Relaxed structures: Ag2TeO3

A uniaxial stress strained Ag2TeO3 along [100]. Positive strain is tensile. The atoms and the rest of the lattice relaxed, so that the only stress is the imposed one.

Ag2TeO3 (C2/m), -1% uniaxial strain along [100], relaxed in PBEsol (VASP):
{"group": "C2/m", "cell": {"a": 11.438, "b": 6.167, "c": 7.427, "beta": 123.11}, "sites": [["Ag", "2a", 0, 0, 0], ["Ag", "2c", 0, 0, 0.5], ["Ag", "4i", 0.2469, 0, 0.9607], ["O", "4i", 0.1304, 0, 0.3283], ["O", "8j", 0.1663, 0.2811, 0.7229], ["Te", "4i", 0.1744, 0.5, 0.5517]]}

Ag2TeO3 (C2/m), -2% uniaxial strain along [100], relaxed in PBEsol (VASP):
{"group": "C2/m", "cell": {"a": 11.323, "b": 6.191, "c": 7.402, "beta": 122.47}, "sites": [["Ag", "2a", 0, 0, 0], ["Ag", "2c", 0, 0, 0.5], ["Ag", "4i", 0.2475, 0, 0.9596], ["O", "4i", 0.1286, 0, 0.3271], ["O", "8j", 0.1662, 0.2816, 0.7246], ["Te", "4i", 0.1754, 0.5, 0.5541]]}

Ag2TeO3 (C2/m), -3% uniaxial strain along [100], relaxed in PBEsol (VASP):
{"group": "C2/m", "cell": {"a": 11.209, "b": 6.248, "c": 7.301, "beta": 121.41}, "sites": [["Ag", "2a", 0, 0, 0], ["Ag", "2c", 0, 0, 0.5], ["Ag", "4i", 0.2499, 0.5, 0.0446], ["O", "4i", 0.1285, 0, 0.3269], ["O", "8j", 0.1645, 0.2837, 0.727], ["Te", "4i", 0.1752, 0.5, 0.5553]]}

Ag2TeO3 (C2/m), -3% uniaxial strain along [100], other dimensions held, relaxed in PBEsol (VASP):
{"group": "C2/m", "cell": {"a": 11.207, "b": 6.139, "c": 7.391, "beta": 122.95}, "sites": [["Ag", "2a", 0, 0, 0], ["Ag", "2c", 0, 0, 0.5], ["Ag", "4i", 0.2497, 0.5, 0.0383], ["O", "4i", 0.1279, 0, 0.3293], ["O", "8j", 0.1666, 0.2819, 0.7237], ["Te", "4i", 0.1732, 0.5, 0.5488]]}
